Relaxed structures: NiAl

Shear strain was applied to NiAl between [110] and [001]. The strain is the decrease of the right angle between them, in hundredths of a radian. Only the atoms relaxed in the strained cells.

NiAl (Pm-3m), +1.5% shear strain between [110] and [001], relaxed in PBEsol (GPAW):
{"group": "C2/m", "cell": {"a": 4.054, "b": 4.054, "c": 2.867, "beta": 90.86}, "sites": [["Al", "2d", 0, 0.5, 0.5], ["Ni", "2a", 0, 0, 0]]}

NiAl (Pm-3m), +3% shear strain between [110] and [001], relaxed in PBEsol (GPAW):
{"group": "C2/m", "cell": {"a": 4.054, "b": 4.054, "c": 2.867, "beta": 91.72}, "sites": [["Al", "2d", 0, 0.5, 0.5], ["Ni", "2a", 0, 0, 0]]}

NiAl (Pm-3m), +4.5% shear strain between [110] and [001], relaxed in PBEsol (GPAW):
{"group": "C2/m", "cell": {"a": 4.055, "b": 4.054, "c": 2.867, "beta": 92.58}, "sites": [["Al", "2d", 0, 0.5, 0.5], ["Ni", "2a", 0, 0, 0]]}
